Relaxed structures: LaSi2TaO8

In LaSi2TaO8, every La atom was replaced by Y or Lu. Each began in the structure of LaSi2TaO8, and the atoms and the lattice relaxed within its symmetry.

LuSi2TaO8 (I-4m2), held on the lattice of LaSi2TaO8, relaxed in PBEsol:
{"group": "I-4m2", "cell": {"a": 6.866, "c": 5.977}, "sites": [["Lu", "2a", 0, 0, 0], ["O", "8i", 0, 0.1906, 0.327], ["O", "8i", 0, 0.3287, 0.9447], ["Si", "2b", 0, 0, 0.5], ["Si", "2d", 0, 0.5, 0.75], ["Ta", "2c", 0, 0.5, 0.25]]}
